Crystal record: SrNiGa6 (P4/mmm)

This crystal was built from CaNiGa6 (P4/mmm) by replacing Ca by Sr.

Our DFT code relaxed the cell in PBEsol, with our DFT code's soft PAW datasets, plane waves to 420 eV, Gaussian smearing of 0.1 eV. A copy was also relaxed with the hybrid HSE06 (our DFT code), the machine-learned potential MACE-MPA-0 and optPBE-vdW (VASP).

Computing times, on virtual CPUs of a shared AMD EPYC server
Method | k-points | One run
PBEsol (our DFT code) | 9×9×5 | 55 s on 1 CPU
optPBE-vdW (VASP) | 9×9×5 | not given
r2SCAN+SOC (VASP) | 9×9×5 | not given
r2SCAN (our DFT code) | 9×9×5 | 33 s on 1 CPU
HSE06 (our DFT code) | 7×7×4 | 44 s on 4 CPUs
MACE-MPA-0 | n/a | under 1 s on 1 CPU
PBEsol+DMFT (w2dynamics) | 8×8×4 | not given
One run is the wall time to compute the 8-atom cell from scratch, at fixed geometry with those k-points, plus any analysis of its bands, orbitals and charges, which differs between methods. DMFT's k-points and times are for primitive cells, which can have fewer atoms, and one run covers its bands and all the iterations of its loop.

The properties listed below are for a state with no moment on Ni. HSE06 tends to make a metal's bands too wide and its moments too large, so a GGA is often nearer to measurement. optPBE-vdW is a nonlocal van der Waals functional whose exchange was fitted to molecular dimers. The density of states is a broadened average over interpolated bands, and can be 20% or more from the value at the Fermi level itself.

The crystal is tetragonal (P4/mmm). Its primitive cell in extended XYZ format, in Å:
8
Lattice="4.2396 0 0 0 4.2396 0 0 0 8.0008" pbc="T T T"
Sr 0 0 0
Ni 0 0 4
Ga 2.12 2.12 1.229
Ga 2.12 2.12 6.772
Ga 0 2.12 2.709
Ga 0 2.12 5.291
Ga 2.12 0 2.709
Ga 2.12 0 5.291

At 0 K, PBEsol finds no imaginary vibration at the zone centre.

Property | Method and value
Formation energy (eV/atom) | PBEsol gives −0.410, HSE06 gives −0.407, MACE-MPA-0 gives −0.394, optPBE-vdW gives −0.375
Volume per atom (Å³) | PBEsol gives 17.98, HSE06 gives 18.50, MACE-MPA-0 gives 19.22, optPBE-vdW gives 19.31
Bulk modulus (GPa) | PBEsol gives 75, HSE06 gives 70, MACE-MPA-0 gives 61
Density of states at E_F (states/eV per atom) | PBEsol gives 0.28, HSE06 gives 0.25, optPBE-vdW gives 0.32
Shear modulus (GPa) | PBEsol gives 38, HSE06 gives 37, MACE-MPA-0 gives 33
Debye temperature from elasticity (K) | PBEsol gives 306, HSE06 gives 304, MACE-MPA-0 gives 286
Highest phonon at Γ (cm⁻¹) | PBEsol gives 249, HSE06 gives 251, MACE-MPA-0 gives 227

It has no band gap in PBEsol. It has none in HSE06 either. Dynamical mean-field theory (PBEsol+DMFT in w2dynamics; U = 8.5 eV and J = 0.93 eV on Ni d) describes the paramagnet at 600 K. Such results depend on U and J. The paramagnet is a Fermi liquid. It has a mass enhancement of 1.0 and no large unscreened d moment.